Relaxed structures: GeBi2Te4

Biaxial strain was applied to a sheet of GeBi2Te4 in its plane. Positive strain is tensile. Only the atoms relaxed in the strained cells.

A sheet of GeBi2Te4, +4% biaxial strain in its plane, relaxed in PBEsol:
7
Lattice="4.4343 0 0 -2.2171 3.8402 0 0 0 24.3554" pbc="T T F"
Te 0 0 6.816
Bi 2.217 1.28 8.492
Te 0 2.56 10.492
Bi 0 0 12.491
Te 2.217 1.28 14.195
Ge 0 2.56 16.209
Te 0 0 17.509
